Relaxed structures: Zr2InN

Biaxial strain was applied to Zr2InN in the (0001) plane. Positive strain is tensile. The atoms and the rest of the lattice relaxed, so that the only stress is the imposed one.

Zr2InN (P63/mmc), relaxed in r2SCAN+rVV10:
{"group": "P6_3/mmc", "cell": {"a": 3.283, "c": 14.854}, "sites": [["In", "2c", "1/3", "2/3", 0.25], ["N", "2a", 0, 0, 0], ["Zr", "4f", "1/3", "2/3", 0.584]]}

Zr2InN (P63/mmc), -1.6% biaxial strain in the (0001) plane, relaxed in r2SCAN:
{"group": "P6_3/mmc", "cell": {"a": 3.24, "c": 15.086}, "sites": [["In", "2c", "1/3", "2/3", 0.25], ["N", "2a", 0, 0, 0], ["Zr", "4f", "1/3", "2/3", 0.5842]]}

Zr2InN (P63/mmc), -1.6% biaxial strain in the (0001) plane, relaxed in PBEsol:
{"group": "P6_3/mmc", "cell": {"a": 3.212, "c": 14.972}, "sites": [["In", "2c", "1/3", "2/3", 0.25], ["N", "2a", 0, 0, 0], ["Zr", "4f", "1/3", "2/3", 0.5839]]}

Zr2InN (P63/mmc), -1.6% biaxial strain in the (0001) plane, relaxed in r2SCAN+rVV10:
{"group": "P6_3/mmc", "cell": {"a": 3.23, "c": 15.046}, "sites": [["In", "2c", "1/3", "2/3", 0.25], ["N", "2a", 0, 0, 0], ["Zr", "4f", "1/3", "2/3", 0.5844]]}

Zr2InN (P63/mmc), -1.6% biaxial strain in the (0001) plane, relaxed in HISS:
{"group": "P6_3/mmc", "cell": {"a": 3.224, "c": 15.014}, "sites": [["In", "2c", "1/3", "2/3", 0.25], ["N", "2a", 0, 0, 0], ["Zr", "4f", "1/3", "2/3", 0.5839]]}

Zr2InN (P63/mmc), -1.6% biaxial strain in the (0001) plane, relaxed in HSE06:
{"group": "P6_3/mmc", "cell": {"a": 3.227, "c": 15.068}, "sites": [["In", "2c", "1/3", "2/3", 0.25], ["N", "2a", 0, 0, 0], ["Zr", "4f", "1/3", "2/3", 0.5835]]}

Zr2InN (P63/mmc), -0.8% biaxial strain in the (0001) plane, relaxed in r2SCAN:
{"group": "P6_3/mmc", "cell": {"a": 3.267, "c": 14.993}, "sites": [["In", "2c", "1/3", "2/3", 0.25], ["N", "2a", 0, 0, 0], ["Zr", "4f", "1/3", "2/3", 0.584]]}

Zr2InN (P63/mmc), -0.8% biaxial strain in the (0001) plane, relaxed in PBEsol:
{"group": "P6_3/mmc", "cell": {"a": 3.238, "c": 14.879}, "sites": [["In", "2c", "1/3", "2/3", 0.25], ["N", "2a", 0, 0, 0], ["Zr", "4f", "1/3", "2/3", 0.5838]]}

Zr2InN (P63/mmc), -0.8% biaxial strain in the (0001) plane, relaxed in r2SCAN+rVV10:
{"group": "P6_3/mmc", "cell": {"a": 3.257, "c": 14.954}, "sites": [["In", "2c", "1/3", "2/3", 0.25], ["N", "2a", 0, 0, 0], ["Zr", "4f", "1/3", "2/3", 0.5843]]}

Zr2InN (P63/mmc), -0.8% biaxial strain in the (0001) plane, relaxed in HISS:
{"group": "P6_3/mmc", "cell": {"a": 3.25, "c": 14.906}, "sites": [["In", "2c", "1/3", "2/3", 0.25], ["N", "2a", 0, 0, 0], ["Zr", "4f", "1/3", "2/3", 0.5838]]}

Zr2InN (P63/mmc), -0.8% biaxial strain in the (0001) plane, relaxed in HSE06:
{"group": "P6_3/mmc", "cell": {"a": 3.253, "c": 14.969}, "sites": [["In", "2c", "1/3", "2/3", 0.25], ["N", "2a", 0, 0, 0], ["Zr", "4f", "1/3", "2/3", 0.5835]]}

Zr2InN (P63/mmc), +0.8% biaxial strain in the (0001) plane, relaxed in r2SCAN:
{"group": "P6_3/mmc", "cell": {"a": 3.319, "c": 14.795}, "sites": [["In", "2c", "1/3", "2/3", 0.25], ["N", "2a", 0, 0, 0], ["Zr", "4f", "1/3", "2/3", 0.5835]]}

Zr2InN (P63/mmc), +0.8% biaxial strain in the (0001) plane, relaxed in PBEsol:
{"group": "P6_3/mmc", "cell": {"a": 3.291, "c": 14.677}, "sites": [["In", "2c", "1/3", "2/3", 0.25], ["N", "2a", 0, 0, 0], ["Zr", "4f", "1/3", "2/3", 0.5833]]}

Zr2InN (P63/mmc), +0.8% biaxial strain in the (0001) plane, relaxed in r2SCAN+rVV10:
{"group": "P6_3/mmc", "cell": {"a": 3.309, "c": 14.756}, "sites": [["In", "2c", "1/3", "2/3", 0.25], ["N", "2a", 0, 0, 0], ["Zr", "4f", "1/3", "2/3", 0.5838]]}

Zr2InN (P63/mmc), +0.8% biaxial strain in the (0001) plane, relaxed in HISS:
{"group": "P6_3/mmc", "cell": {"a": 3.302, "c": 14.719}, "sites": [["In", "2c", "1/3", "2/3", 0.25], ["N", "2a", 0, 0, 0], ["Zr", "4f", "1/3", "2/3", 0.5835]]}

Zr2InN (P63/mmc), +0.8% biaxial strain in the (0001) plane, relaxed in HSE06:
{"group": "P6_3/mmc", "cell": {"a": 3.305, "c": 14.764}, "sites": [["In", "2c", "1/3", "2/3", 0.25], ["N", "2a", 0, 0, 0], ["Zr", "4f", "1/3", "2/3", 0.5832]]}

Zr2InN (P63/mmc), +1.6% biaxial strain in the (0001) plane, relaxed in r2SCAN:
{"group": "P6_3/mmc", "cell": {"a": 3.346, "c": 14.704}, "sites": [["In", "2c", "1/3", "2/3", 0.25], ["N", "2a", 0, 0, 0], ["Zr", "4f", "1/3", "2/3", 0.5832]]}

Zr2InN (P63/mmc), +1.6% biaxial strain in the (0001) plane, relaxed in PBEsol:
{"group": "P6_3/mmc", "cell": {"a": 3.317, "c": 14.585}, "sites": [["In", "2c", "1/3", "2/3", 0.25], ["N", "2a", 0, 0, 0], ["Zr", "4f", "1/3", "2/3", 0.583]]}

Zr2InN (P63/mmc), +1.6% biaxial strain in the (0001) plane, relaxed in r2SCAN+rVV10:
{"group": "P6_3/mmc", "cell": {"a": 3.335, "c": 14.666}, "sites": [["In", "2c", "1/3", "2/3", 0.25], ["N", "2a", 0, 0, 0], ["Zr", "4f", "1/3", "2/3", 0.5835]]}

Zr2InN (P63/mmc), +1.6% biaxial strain in the (0001) plane, relaxed in HISS:
{"group": "P6_3/mmc", "cell": {"a": 3.328, "c": 14.64}, "sites": [["In", "2c", "1/3", "2/3", 0.25], ["N", "2a", 0, 0, 0], ["Zr", "4f", "1/3", "2/3", 0.5834]]}

Zr2InN (P63/mmc), +1.6% biaxial strain in the (0001) plane, relaxed in HSE06:
{"group": "P6_3/mmc", "cell": {"a": 3.332, "c": 14.685}, "sites": [["In", "2c", "1/3", "2/3", 0.25], ["N", "2a", 0, 0, 0], ["Zr", "4f", "1/3", "2/3", 0.5831]]}

Zr2InN (P63/mmc), +1.6% biaxial strain in the (0001) plane, other dimensions held, relaxed in r2SCAN:
{"group": "P6_3/mmc", "cell": {"a": 3.346, "c": 14.893}, "sites": [["In", "2c", "1/3", "2/3", 0.25], ["N", "2a", 0, 0, 0], ["Zr", "4f", "1/3", "2/3", 0.5829]]}

Zr2InN (P63/mmc), +1.6% biaxial strain in the (0001) plane, other dimensions held, relaxed in PBEsol:
{"group": "P6_3/mmc", "cell": {"a": 3.317, "c": 14.779}, "sites": [["In", "2c", "1/3", "2/3", 0.25], ["N", "2a", 0, 0, 0], ["Zr", "4f", "1/3", "2/3", 0.5826]]}

Zr2InN (P63/mmc), +1.6% biaxial strain in the (0001) plane, other dimensions held, relaxed in r2SCAN+rVV10:
{"group": "P6_3/mmc", "cell": {"a": 3.335, "c": 14.855}, "sites": [["In", "2c", "1/3", "2/3", 0.25], ["N", "2a", 0, 0, 0], ["Zr", "4f", "1/3", "2/3", 0.5832]]}

Zr2InN (P63/mmc), +1.6% biaxial strain in the (0001) plane, other dimensions held, relaxed in HISS:
{"group": "P6_3/mmc", "cell": {"a": 3.328, "c": 14.806}, "sites": [["In", "2c", "1/3", "2/3", 0.25], ["N", "2a", 0, 0, 0], ["Zr", "4f", "1/3", "2/3", 0.5829]]}

Zr2InN (P63/mmc), +1.6% biaxial strain in the (0001) plane, other dimensions held, relaxed in HSE06:
{"group": "P6_3/mmc", "cell": {"a": 3.332, "c": 14.863}, "sites": [["In", "2c", "1/3", "2/3", 0.25], ["N", "2a", 0, 0, 0], ["Zr", "4f", "1/3", "2/3", 0.5826]]}
